Relaxed structures from a DFT study of B on N's site in Ta3N5 (Cmcm)

They can include metastable forms and reference structures, such as a clean host or a free molecule. Learned potentials proposed many of the starting structures, and made any amorphous part.

A periodic cell (BN49Ta30), relaxed in DD-RSH-CAM:
80
Lattice="0 -10.2616 0 0 0 10.2984 -9.6807 -5.1308 0" pbc="T T T"
Ta -0.004 -1.322 0.537
Ta -7.758 -11.709 0.587
Ta -1.941 -6.586 0.588
Ta -3.857 -11.652 0.728
Ta -5.838 -6.509 0.723
N -5.821 -12.177 0.799
N -0.004 -7.161 0.752
N -7.812 -7.106 0.849
N -3.88 -7.047 0.799
N -1.879 -1.99 0.859
N -8.317 -9.812 1.179
N -3.875 -9.757 1.237
N -0.011 -9.761 1.224
N -1.341 -4.693 1.169
N -5.819 -4.622 1.24
B -9.676 -9.469 1.526
N -7.767 -12.639 2.588
Ta -0.019 -8.251 2.602
Ta -8.158 -8.172 2.624
Ta -3.924 -8.217 2.606
N -5.802 -7.528 2.594
N -1.931 -7.518 2.583
Ta -5.803 -3.079 2.609
Ta -1.518 -3.043 2.624
N -3.908 -2.38 2.597
N -3.89 -9.764 3.948
N -5.8 -4.63 3.949
N -7.814 -9.768 3.956
N -0.005 -9.732 3.973
N -1.885 -4.641 3.954
N -7.808 -7.056 4.327
N -1.878 -1.93 4.321
N -5.819 -12.223 4.413
N -3.882 -7.091 4.403
N -0.009 -7.093 4.423
Ta -3.864 -11.65 4.463
Ta -7.754 -11.608 4.531
Ta -5.829 -6.507 4.483
Ta -1.944 -6.478 4.528
Ta -0.003 -1.306 4.63
Ta -7.759 -8.894 5.737
Ta -1.928 -3.762 5.737
Ta -3.9 -8.888 5.768
Ta -0.002 -8.813 5.797
Ta -5.785 -3.748 5.769
N -5.835 -8.256 5.899
N -3.845 -3.119 5.889
N -7.728 -13.388 5.956
N -1.957 -8.255 5.954
N -0.002 -3.135 5.984
N -7.726 -10.712 6.398
N -3.867 -10.73 6.375
N -5.814 -5.598 6.374
N -1.969 -5.582 6.396
N -0.002 -0.415 6.424
Ta -7.7 -12.231 7.714
Ta -3.868 -12.207 7.723
Ta -9.667 -7.118 7.722
Ta -5.793 -7.082 7.728
Ta -1.965 -7.098 7.712
N -5.772 -12.94 7.753
N -7.726 -7.807 7.769
N -3.902 -7.811 7.755
N -0.002 -7.74 7.756
N -1.955 -2.692 7.771
N -7.61 -10.704 9.113
N -3.848 -10.732 9.111
N -5.832 -5.598 9.114
N -2.098 -5.576 9.117
N -0.01 -0.418 9.055
N -0.001 -3.1 9.469
N -7.731 -13.366 9.56
Ta -7.754 -8.838 9.616
N -5.831 -8.264 9.619
N -1.954 -8.231 9.567
Ta -1.945 -3.708 9.609
N -3.854 -3.13 9.631
Ta -3.91 -8.906 9.708
Ta -0.009 -8.84 9.692
Ta -5.789 -3.768 9.708

A periodic cell (BN49Ta30, charge -1, net moment 1 μB), relaxed in DD-RSH-CAM:
80
Lattice="0 -10.2616 0 0 0 10.2984 -9.6807 -5.1308 0" pbc="T T T"
Ta -7.743 -11.629 0.601
Ta -3.876 -11.624 0.622
Ta -9.673 -6.543 0.614
Ta -5.793 -6.491 0.618
Ta -1.928 -6.502 0.6
N -5.83 -12.245 0.74
N -7.703 -7.098 0.717
N -3.851 -7.119 0.741
N -1.976 -1.974 0.722
N -0.001 -7.125 0.761
N -7.689 -9.788 1.204
N -3.875 -9.769 1.217
N -0.003 -9.801 1.214
N -2.003 -4.662 1.202
N -5.81 -4.638 1.217
N -7.757 -12.703 2.57
Ta -7.654 -8.266 2.57
Ta -0.01 -8.273 2.571
Ta -3.85 -8.239 2.57
N -1.929 -7.574 2.572
N -5.749 -7.472 2.57
Ta -2.06 -3.155 2.573
Ta -5.851 -3.108 2.569
B -0.013 -2.557 2.568
N -3.944 -2.334 2.569
N -7.712 -9.786 3.941
N -3.87 -9.767 3.928
N -0.002 -9.8 3.937
N -1.971 -4.659 3.943
N -5.805 -4.636 3.927
N -5.83 -12.242 4.397
N -7.707 -7.101 4.424
N -3.855 -7.114 4.396
N -0.002 -7.118 4.377
N -1.977 -1.974 4.42
Ta -7.75 -11.63 4.546
Ta -3.882 -11.62 4.529
Ta -5.797 -6.489 4.53
Ta -1.928 -6.503 4.546
Ta 0 -1.409 4.545
Ta -7.733 -8.875 5.763
Ta -3.867 -8.884 5.765
Ta 0.001 -8.908 5.761
Ta -5.815 -3.751 5.765
Ta -1.948 -3.747 5.77
N -7.749 -13.421 5.923
N -9.678 -8.294 5.922
N -5.791 -8.28 5.928
N -1.925 -8.288 5.922
N -3.882 -3.149 5.928
N -7.752 -10.737 6.366
N -3.894 -10.73 6.369
N -9.677 -5.61 6.392
N -5.789 -5.599 6.367
N -1.927 -5.607 6.369
N -9.676 -12.957 7.722
N -5.815 -12.944 7.722
Ta -7.745 -12.272 7.723
Ta -3.872 -12.262 7.726
N -7.734 -7.815 7.724
N -3.857 -7.809 7.721
Ta -9.664 -7.14 7.729
Ta -5.781 -7.132 7.725
Ta -1.909 -7.141 7.723
N -1.94 -2.688 7.724
N -7.757 -10.741 9.071
N -3.889 -10.732 9.074
N -9.672 -5.619 9.066
N -5.78 -5.599 9.074
N -1.908 -5.61 9.072
N -7.751 -13.421 9.52
N -9.678 -8.308 9.526
N -5.792 -8.282 9.515
N -1.926 -8.293 9.519
N -3.883 -3.151 9.517
Ta -7.735 -8.881 9.677
Ta -3.871 -8.883 9.675
Ta -0.003 -8.904 9.687
Ta -5.817 -3.749 9.673
Ta -1.95 -3.749 9.674

A periodic cell (BN49Ta30, charge -2), relaxed in DD-RSH-CAM:
80
Lattice="0 -10.2616 0 0 0 10.2984 -9.6807 -5.1308 0" pbc="T T T"
Ta -7.747 -11.624 0.599
Ta -3.877 -11.631 0.623
Ta -5.792 -6.498 0.622
Ta -1.923 -6.494 0.602
N -5.829 -12.251 0.742
N -7.699 -7.108 0.708
N -3.853 -7.122 0.741
Ta -9.675 -6.565 0.685
N -1.981 -1.981 0.707
N -0.001 -7.091 0.764
N -7.703 -9.787 1.204
N -3.876 -9.773 1.218
N 0.001 -9.778 1.218
N -1.992 -4.656 1.202
N -5.807 -4.641 1.219
N -7.752 -12.698 2.571
Ta -7.694 -8.256 2.57
Ta -0.008 -8.261 2.57
Ta -3.856 -8.236 2.57
N -1.933 -7.566 2.57
N -5.75 -7.475 2.571
Ta -5.843 -3.106 2.571
Ta -2.009 -3.126 2.572
B -0.009 -2.494 2.574
N -3.938 -2.336 2.572
N -9.676 -14.911 3.927
N -7.698 -9.787 3.944
N -3.875 -9.773 3.926
N -1.991 -4.656 3.945
N -5.804 -4.641 3.926
N -5.83 -12.251 4.4
N -7.701 -7.109 4.434
N -3.854 -7.124 4.401
N -0.002 -7.094 4.377
N -1.983 -1.982 4.436
Ta -7.75 -11.624 4.548
Ta -3.881 -11.628 4.527
Ta -9.679 -6.563 4.467
Ta -5.796 -6.497 4.526
Ta -1.927 -6.493 4.546
Ta -0.001 -8.929 5.745
Ta -7.74 -8.877 5.761
Ta -3.865 -8.886 5.764
Ta -5.818 -3.756 5.765
Ta -1.944 -3.747 5.766
N -7.751 -13.425 5.923
N -9.678 -8.304 5.911
N -5.79 -8.284 5.931
N -1.924 -8.296 5.923
N -3.886 -3.154 5.932
N -7.748 -10.74 6.372
N -3.894 -10.735 6.369
N -5.788 -5.604 6.368
N -1.926 -5.61 6.371
N -0.001 -0.483 6.381
N -5.816 -12.954 7.723
N -9.675 -12.935 7.722
Ta -7.751 -12.274 7.724
Ta -3.873 -12.269 7.724
N -7.735 -7.811 7.723
N -3.856 -7.817 7.722
Ta -9.666 -7.122 7.722
Ta -5.778 -7.139 7.724
Ta -1.899 -7.143 7.724
N -1.939 -2.683 7.722
N -7.742 -10.739 9.07
N -3.889 -10.735 9.073
N -9.677 -5.616 9.061
N -5.783 -5.604 9.074
N -1.921 -5.61 9.07
N -7.753 -13.426 9.523
N -9.68 -8.303 9.536
N -5.791 -8.286 9.514
N -1.925 -8.296 9.523
N -3.886 -3.155 9.514
Ta -7.745 -8.875 9.68
Ta -3.868 -8.887 9.676
Ta -0.004 -8.932 9.693
Ta -5.822 -3.755 9.675
Ta -1.946 -3.748 9.677
